Relaxed structures: Hf2Pb

In Hf2Pb, a fraction x of the Pb atoms was replaced by Al. Every composition used one cell of 12 atoms with 4 of these sites, and the atoms and the lattice relaxed.

Hf2Pb (I4/mcm), relaxed in LDA (VASP):
{"group": "I4/mcm", "cell": {"a": 6.806, "c": 5.691}, "sites": [["Hf", "8h", 0.1464, 0.3536, 0], ["Pb", "4a", 0, 0, 0.25]]}

Hf2Pb (I4/mcm), relaxed in r2SCAN+rVV10 (our DFT code):
{"group": "I4/mcm", "cell": {"a": 6.894, "c": 5.738}, "sites": [["Hf", "8h", 0.1478, 0.3522, 0], ["Pb", "4a", 0, 0, 0.25]]}

Hf2Pb (I4/mcm), relaxed in MS-B86bl (VASP):
{"group": "I4/mcm", "cell": {"a": 6.9, "c": 5.751}, "sites": [["Hf", "8h", 0.1473, 0.3527, 0], ["Pb", "4a", 0, 0, 0.25]]}

Hf8AlPb3 (P422), relaxed in PBEsol (our DFT code):
{"group": "P422", "cell": {"a": 6.85, "c": 5.62}, "sites": [["Al", "1b", 0, 0, 0.5], ["Hf", "8p", 0.1428, 0.3442, 0.7251], ["Pb", "1a", 0, 0, 0], ["Pb", "1c", 0.5, 0.5, 0], ["Pb", "1d", 0.5, 0.5, 0.5]]}

Hf8AlPb3 (P422), relaxed in HSE06 (our DFT code):
{"group": "P422", "cell": {"a": 6.932, "c": 5.637}, "sites": [["Al", "1b", 0, 0, 0.5], ["Hf", "8p", 0.1431, 0.344, 0.7242], ["Pb", "1a", 0, 0, 0], ["Pb", "1c", 0.5, 0.5, 0], ["Pb", "1d", 0.5, 0.5, 0.5]]}

Hf4AlPb (I422), relaxed in PBEsol (our DFT code):
{"group": "I422", "cell": {"a": 6.848, "c": 5.395}, "sites": [["Al", "2a", 0, 0, 0], ["Hf", "8j", 0.1489, 0.3511, 0.25], ["Pb", "2b", 0, 0, 0.5]]}

Hf4AlPb (I422), relaxed in LDA (VASP):
{"group": "I422", "cell": {"a": 6.775, "c": 5.381}, "sites": [["Al", "2a", 0, 0, 0], ["Hf", "8j", 0.1481, 0.3519, 0.25], ["Pb", "2b", 0, 0, 0.5]]}

Hf4AlPb (I422), relaxed in r2SCAN+rVV10 (our DFT code):
{"group": "I422", "cell": {"a": 6.881, "c": 5.401}, "sites": [["Al", "2a", 0, 0, 0], ["Hf", "8j", 0.1491, 0.3509, 0.25], ["Pb", "2b", 0, 0, 0.5]]}

Hf4AlPb (I422), relaxed in MS-B86bl (VASP):
{"group": "I422", "cell": {"a": 6.89, "c": 5.416}, "sites": [["Al", "2a", 0, 0, 0], ["Hf", "8j", 0.1488, 0.3512, 0.25], ["Pb", "2b", 0, 0, 0.5]]}

Hf4AlPb (I422), relaxed in HSE06 (our DFT code):
{"group": "I422", "cell": {"a": 6.933, "c": 5.412}, "sites": [["Al", "2a", 0, 0, 0], ["Hf", "8j", 0.1492, 0.3508, 0.25], ["Pb", "2b", 0, 0, 0.5]]}

Hf8Al3Pb (P422), relaxed in PBEsol (our DFT code):
{"group": "P422", "cell": {"a": 6.761, "c": 5.373}, "sites": [["Al", "1a", 0, 0, 0], ["Al", "1b", 0, 0, 0.5], ["Al", "1c", 0.5, 0.5, 0], ["Hf", "8p", 0.1464, 0.3442, 0.7665], ["Pb", "1d", 0.5, 0.5, 0.5]]}

Hf8Al3Pb (P422), relaxed in HSE06 (our DFT code):
{"group": "P422", "cell": {"a": 6.878, "c": 5.353}, "sites": [["Al", "1a", 0, 0, 0], ["Al", "1b", 0, 0, 0.5], ["Al", "1c", 0.5, 0.5, 0], ["Hf", "8p", 0.1461, 0.3449, 0.7614], ["Pb", "1d", 0.5, 0.5, 0.5]]}

Hf2Al (I4/mcm), relaxed in LDA (VASP):
{"group": "I4/mcm", "cell": {"a": 6.688, "c": 5.152}, "sites": [["Al", "4a", 0, 0, 0.25], ["Hf", "8h", 0.1506, 0.3494, 0.5]]}

Hf2Al (I4/mcm), relaxed in r2SCAN+rVV10 (our DFT code):
{"group": "I4/mcm", "cell": {"a": 6.771, "c": 5.247}, "sites": [["Al", "4a", 0, 0, 0.25], ["Hf", "8h", 0.1516, 0.3484, 0.5]]}

Hf2Al (I4/mcm), relaxed in MS-B86bl (VASP):
{"group": "I4/mcm", "cell": {"a": 6.798, "c": 5.238}, "sites": [["Al", "4a", 0, 0, 0.25], ["Hf", "8h", 0.1511, 0.3489, 0.5]]}
